Computed properties of MgH4As2O8 (P-1)

MgH4As2O8 was built from CaH4As2O8 (P-1) by replacing Ca by Mg.

VASP relaxed the cell in PBE, with PBE PAW potentials (H, O, Mg, As), a 520 eV cutoff, Gaussian smearing of 0.02 eV. That geometry also served for the hybrid HSE06@PBE (GPAW). A copy was also relaxed with the machine-learned potential SevenNet-0.

Computing times, on virtual CPUs of a shared server
Method | k-points | One run
PBE (VASP) | 4×3×3 | not given
HSE06@PBE (GPAW) | 2×2×2 | 3.9 min on 12 CPUs
SevenNet-0 | n/a | under 1 s on 1 CPU
One run is the wall time to compute the 30-atom cell from scratch, at fixed geometry with those k-points, plus any analysis of its bands, orbitals and charges, which differs between methods.

An atom moved by 1.0 Å as the cell relaxed, so its bonds may not be those that it was built with. The cell's proportions changed by 37% as it relaxed.

Triclinic, P-1 (No. 2), with a = 5.536 Å, b = 8.446 Å, c = 9.086 Å, α = 112.9°, β = 98.4°, γ = 101.6°
H 1e (1/2, 1/2, 0), 1h (1/2, 1/2, 1/2), 2i (0.002, 0.583, 0.290), 2i (0.256, 0.016, 0.537), 2i (0.328, 0.650, 0.200)
O 2i (0.106, 0.973, 0.120), 2i (0.219, 0.061, 0.450), 2i (0.192, 0.717, 0.229), 2i (0.385, 0.000, 0.717), 2i (0.433, 0.376, 0.364), 2i (0.560, 0.189, 0.072), 2i (0.078, 0.514, 0.679), 2i (0.501, 0.532, 0.141)
Mg 2i (0.759, 0.010, 0.087)
As 2i (0.598, 0.398, 0.227), 2i (0.704, 0.057, 0.733)

Band gap (eV): PBE gives 3.47, HSE06@PBE gives 5.41
Formation energy (eV/atom): PBE gives −1.338, SevenNet-0 gives −1.375
Volume per atom (Å³): PBE gives 12.38, SevenNet-0 gives 12.55
Bulk modulus (GPa): SevenNet-0 gives 24

In PBE the gap is indirect; the valence edge is mainly O p; the conduction edge is mainly O p, O s and As s.

At 0 K, SevenNet-0 finds it unstable, with imaginary vibration at the zone centre (down to 432i cm⁻¹).